Relaxed structures: LaBiO2Te

In LaBiO2Te, every La atom was replaced by Y, Ce or Nd. Each began in the structure of LaBiO2Te, and the atoms and the lattice relaxed within its symmetry.

LaBiO2Te (P21/m), relaxed in PBEsol (VASP):
{"group": "P2_1/m", "cell": {"a": 7.136, "b": 4.138, "c": 8.025, "beta": 107.38}, "sites": [["Bi", "2e", 0.1844, 0.75, 0.9413], ["La", "2e", 0.1679, 0.75, 0.4135], ["O", "2e", 0.0003, 0.25, 0.3749], ["O", "2e", 0.0151, 0.25, 0.8845], ["Te", "2e", 0.4421, 0.25, 0.233]]}

LaBiO2Te (P21/m), relaxed in optPBE-vdW (VASP):
{"group": "P2_1/m", "cell": {"a": 7.262, "b": 4.21, "c": 8.163, "beta": 107.49}, "sites": [["Bi", "2e", 0.1842, 0.75, 0.9427], ["La", "2e", 0.166, 0.75, 0.4132], ["O", "2e", 0.0024, 0.25, 0.3764], ["O", "2e", 0.0152, 0.25, 0.8848], ["Te", "2e", 0.444, 0.25, 0.2342]]}

YBiO2Te (P21/m), relaxed in optPBE-vdW (VASP):
{"group": "P2_1/m", "cell": {"a": 7.051, "b": 4.116, "c": 7.92, "beta": 107.95}, "sites": [["Bi", "2e", 0.1942, 0.75, 0.9456], ["O", "2e", 0.009, 0.25, 0.3832], ["O", "2e", 0.0166, 0.25, 0.8788], ["Te", "2e", 0.4493, 0.25, 0.2557], ["Y", "2e", 0.1504, 0.75, 0.4128]]}

CeBiO2Te (P21/m), spin-polarized, relaxed in optPBE-vdW (VASP):
{"group": "P2_1/m", "cell": {"a": 7.236, "b": 4.16, "c": 8.135, "beta": 107.53}, "sites": [["Bi", "2e", 0.1959, 0.75, 0.9563], ["Ce", "2e", 0.1581, 0.75, 0.4116], ["O", "2e", 0.0122, 0.25, 0.3873], ["O", "2e", 0.0146, 0.25, 0.8817], ["Te", "2e", 0.4475, 0.25, 0.2419]]}

YBiO2Te (P21/m), held on the lattice of LaBiO2Te, relaxed in PBEsol (VASP):
{"group": "P2_1/m", "cell": {"a": 7.136, "b": 4.138, "c": 8.024, "beta": 107.38}, "sites": [["Bi", "2e", 0.194, 0.75, 0.9578], ["O", "2e", 0.0103, 0.25, 0.3873], ["O", "2e", 0.0159, 0.25, 0.879], ["Te", "2e", 0.443, 0.25, 0.2497], ["Y", "2e", 0.1394, 0.75, 0.4094]]}

YBiO2Te (P21/m), held on the lattice of LaBiO2Te, relaxed in optPBE-vdW (VASP):
{"group": "P2_1/m", "cell": {"a": 7.265, "b": 4.21, "c": 8.166, "beta": 107.54}, "sites": [["Bi", "2e", 0.197, 0.75, 0.9661], ["O", "2e", 0.0153, 0.25, 0.8779], ["O", "2e", 0.019, 0.25, 0.3941], ["Te", "2e", 0.4467, 0.25, 0.2494], ["Y", "2e", 0.1361, 0.75, 0.4107]]}
